Relaxed structures: AgO

One point defect at a time was put into AgO: O vacancy; Ag vacancy (2-fold site); O interstitial. The perfect cell has 32 atoms. Its lattice was held, and the atoms relaxed.

A neutral O vacancy in AgO (I41/a), 32-atom cell, relaxed in PBEsol (VASP):
31
Lattice="0 6.7536 0 6.7536 0 0 0 0 -9.2337" pbc="T T T"
O 5.054 6.23 -8.451
O 1.625 0.559 -8.448
Ag 6.737 1.68 -8.07
Ag 3.351 5.058 -8.098
Ag 3.366 1.604 -7.965
Ag 6.7 5.12 -8.046
O 1.59 3.981 -7.723
O 5.067 2.727 -7.612
O 0.598 1.718 -6.14
O 6.105 5.17 -6.103
Ag 1.791 0.018 -5.773
Ag 4.801 0.198 -5.79
Ag 1.718 3.386 -5.81
Ag 5.036 3.246 -5.626
O 2.877 5.006 -5.414
O 1.872 2.782 -3.917
O 5.002 3.888 -3.685
Ag 3.563 1.642 -3.639
Ag 0.138 1.695 -3.495
Ag 6.737 5.073 -3.52
Ag 3.358 5.053 -3.432
O 5.211 0.476 -3.195
O 1.718 6.201 -3.122
O 2.813 1.633 -1.55
O 3.914 5.144 -1.494
Ag 1.684 0.006 -1.165
Ag 5.076 0.027 -1.187
Ag 1.666 3.338 -1.17
Ag 4.989 3.383 -1.113
O 6.17 1.684 -0.787
O 0.553 5.094 -0.779

A neutral Ag vacancy (2-fold site) in AgO (I41/a), 32-atom cell, relaxed in PBEsol (VASP):
31
Lattice="0 6.7536 0 6.7536 0 0 0 0 -9.2337" pbc="T T T"
O 1.446 0.355 -8.427
O 5.097 6.169 -8.417
Ag 0 1.688 -8.079
Ag 0 5.065 -8.079
Ag 3.377 5.065 -8.079
O 5.308 3.022 -7.732
O 1.656 3.962 -7.742
O 0.629 1.705 -6.164
O 6.235 5.071 -6.083
Ag 1.823 0.001 -5.9
Ag 5.129 0.056 -5.754
Ag 1.728 3.359 -5.812
Ag 5.11 3.41 -5.768
O 3.984 1.754 -5.398
O 2.863 5 -5.432
O 1.741 2.8 -3.863
O 5.025 3.93 -3.797
Ag 0 1.688 -3.463
Ag 3.377 1.688 -3.463
Ag 0 5.065 -3.463
Ag 3.377 5.065 -3.463
O 5.012 0.577 -3.062
O 1.728 6.2 -3.128
O 2.77 1.623 -1.527
O 3.891 5.13 -1.493
Ag 1.625 3.32 -1.172
Ag 1.643 6.721 -1.157
Ag 5.025 0.018 -1.114
Ag 4.931 3.376 -1.026
O 6.125 1.672 -0.761
O 0.518 5.059 -0.842

A neutral O interstitial in AgO (I41/a), 32-atom cell, relaxed in PBEsol (VASP):
33
Lattice="0 6.7536 0 6.7536 0 0 0 0 -9.2337" pbc="T T T"
O 1.604 0.616 -8.486
O 5.023 6.127 -8.429
Ag 3.363 1.772 -8.262
Ag 3.361 4.8 -8.235
Ag 6.698 1.743 -8.141
Ag 6.674 5.005 -8.069
O 5.043 2.828 -7.685
O 1.549 3.845 -7.717
Ag 2.126 6.549 -6.512
O 0.719 1.54 -6.174
O 6.089 4.95 -6.122
Ag 4.833 6.623 -5.791
Ag 4.952 3.323 -5.735
Ag 1.685 3.38 -5.715
O 3.772 1.687 -5.401
O 2.911 4.998 -5.369
O 6.518 1.204 -5.245
O 4.952 3.92 -3.784
O 1.717 2.836 -3.741
Ag 6.7 5.028 -3.484
Ag 3.311 1.648 -3.436
Ag 3.318 5.066 -3.42
O 4.97 0.549 -3.056
Ag 6.717 1.812 -3.14
O 1.649 6.157 -3.099
O 2.741 1.605 -1.503
O 3.83 5.093 -1.468
Ag 1.632 3.367 -1.159
Ag 4.972 3.365 -1.179
Ag 1.625 6.705 -1.16
Ag 4.984 6.715 -1.131
O 6.11 1.631 -0.879
O 0.481 5.078 -0.785
